Computed properties of Sr2InRh3O8 (R3m)

The starting structure is a calculated one from the Alexandria database (agm004670540).

Method
We optimised the atoms and lattice with plane-wave HSE06 in our DFT code, keeping the symmetry. For comparison we relaxed it with r2SCAN (our DFT code), the machine-learned potential SevenNet-l3i5 and mBEEF (VASP).

Computing times, on virtual CPUs of a shared AMD EPYC server
Method | k-points | One run
HSE06 (our DFT code) | 5×5×5 | 81 s on 4 CPUs
r2SCAN (our DFT code) | 5×5×5 | 75 s on 1 CPU
mBEEF (VASP) | 5×5×5 | not given
MS2 (GPAW) | 5×5×5 | not given
PBE0-1/3 (our DFT code) | 3×3×3 | 92 s on 1 CPU
SevenNet-l3i5 | n/a | under 1 s on 1 CPU
PBEsol+DMFT (w2dynamics) | 6×6×6 | not given
One run is the wall time to compute the 14-atom cell from scratch, at fixed geometry with those k-points, plus any analysis of its bands, orbitals and charges, which differs between methods. Semilocal runs correct the energies, forces and stresses of PBE0-1/3 (our DFT code) for a coarse k-mesh, and a single run's time leaves them out. DMFT's k-points and times are for primitive cells, which can have fewer atoms, and one run covers its bands and all the iterations of its loop.

mBEEF is a meta-GGA that was fitted to molecules, solids and adsorption together. mBEEF typically makes a semiconductor's gap 0.5 eV too narrow.

Structure
{"space_group": "R3m (No. 160, hexagonal axes)", "abc_angstrom": [6.273, 6.273, 17.31], "angles": [90, 90, 120], "sites": [["O", "3a", 0, 0, 0.2122], ["O", "3a", 0, 0, 0.7718], ["O", "9b", 0.1655, 0.331, 0.1008], ["O", "9b", 0.5135, 0.0269, 0.2249], ["Sr", "3a", 0, 0, 0.9995], ["Sr", "3a", 0, 0, 0.343], ["Rh", "9b", 0.3383, 0.1692, 0.1598], ["In", "3a", 0, 0, 0.5177]]}

In has 6 O at 2.08 to 2.33 Å; Rh has 6 O at 2.02 to 2.09 Å.

Properties
Property | Method and value
Band gap (eV) | HSE06 gives 3.03, r2SCAN gives 1.56, mBEEF gives 1.86
Formation energy (eV/atom) | HSE06 gives −1.602, r2SCAN gives −1.671, SevenNet-l3i5 gives −1.439, mBEEF gives −1.748
Volume per atom (Å³) | HSE06 gives 14.05, r2SCAN gives 14.21, SevenNet-l3i5 gives 14.53, mBEEF gives 14.31
Harmonic-mean electron mass (m_e) | r2SCAN gives 1.070

In HSE06 the gap is direct. PBE0-1/3 typically makes a semiconductor's gap 1.1 eV too wide. The hybrid PBE0-1/3 in our DFT code disagrees on the band gap, giving 4.72 eV. Dynamical mean-field theory (PBEsol+DMFT in w2dynamics; U = 4.5 eV and J = 0.67 eV on Rh d; a static U of 8 eV on O p) describes the paramagnet at 600 K. Such results depend on U and J, and a gap is typically 0.6 eV off. The paramagnet is an insulator, whose states are 78% Rh d just below the gap and 70% just above. It has a gap of about 2.3 eV and no large unscreened d moment.

Stability
At 0 K, HSE06 finds no imaginary vibration at the zone centre, though SevenNet-l3i5 finds almost no stiffness against one strain.